Computed properties of TaVCN (P-3m1)

TaVCN was derived from TaMoCN (P-3m1; itself made from MoN by substitution) by replacing Mo by V.

Method
We optimised the atoms and lattice with plane-wave r2SCAN in our DFT code, keeping the symmetry. For comparison we relaxed it with PBEsol (our DFT code).

Computing times, on virtual CPUs of a shared AMD EPYC server
Method | k-points | One run
r2SCAN (our DFT code) | 16×16×4 | 63 s on 1 CPU
PBEsol (our DFT code) | 16×16×4 | 43 s on 1 CPU
rSCAN (VASP) | 16×16×4 | not given
HSE06 (our DFT code) | 13×13×3 | 53 s on 4 CPUs
PBEsol+DMFT (w2dynamics) | 18×18×4 | not given
One run is the wall time to compute the 8-atom cell from scratch, at fixed geometry with those k-points, plus any analysis of its bands, orbitals and charges, which differs between methods. DMFT's k-points and times are for primitive cells, which can have fewer atoms, and one run covers its bands and all the iterations of its loop.

The formation energy's elemental references include diamond-cubic C. The resistivity is only the part that phonons cause in a perfect, ordered crystal, by the Boltzmann equation with harmonic phonons and no thermal expansion. In tests, half of 74 compounds measured 1.1 to 2 times r2SCAN's value, or 1.2 to 2.1 times PBEsol's, in part from their defects. A quarter measured more, carbides often several times as much, and a few about a third less than was computed. Spin-orbit coupling is left out, and can matter with Ta: in tests with Ta, W, Re, Ir and Pt, leaving it out put the resistivity 4 to 36% low. With a mean free path under about 3 nm a real metal's resistivity begins to saturate. That is left out, and may be why PBEsol puts titanium's and vanadium's about 25% high. Vanadium's is 60% high in r2SCAN, which makes its coupling too strong. The mean over directions is the inverse of the mean conductivity, and is near a polycrystal's value.

Structure
data_TaVCN
_symmetry_space_group_name_H-M 'P-3m1'
_symmetry_Int_Tables_number 164
_cell_length_a 2.934
_cell_length_b 2.934
_cell_length_c 10.898
_cell_angle_alpha 90
_cell_angle_beta 90
_cell_angle_gamma 120
loop_
_atom_site_label
_atom_site_fract_x
_atom_site_fract_y
_atom_site_fract_z
C1 0.6667 0.3333 0.1351
N1 0.3333 0.6667 0.3703
V1 0 0 0.2487
Ta1 0 0 0
Ta2 0 0 0.5

Properties
Method | Formation energy (eV/atom) | Volume per atom (Å³) | Resistivity from phonons at 300 K (mean over directions), in μΩ cm | Bulk modulus (GPa)
r2SCAN | −0.690 | 10.16 | n/a | n/a
PBEsol | −0.680 | 9.97 | 45.5 | 316

It has no band gap in r2SCAN, and the states at the Fermi level are mainly V d and Ta d. It has none in HSE06 either. GAM in the program VASP disagrees on the formation energy, giving 0.038 eV/atom. Local-orbital LDA in the program SIESTA disagrees on the formation energy, giving −0.938 eV/atom. Dynamical mean-field theory (PBEsol+DMFT in w2dynamics; U = 5.8 eV and J = 0.64 eV on V d; a static U of 6 eV on N p) describes the paramagnet at 600 K. Such results depend on U and J, and some true Mott insulators stay metals. The paramagnet is a Fermi liquid. It has a mass enhancement of 1.5 and no large unscreened d moment.

Stability
At 0 K, PBEsol finds no imaginary vibration in a supercell of 400 atoms.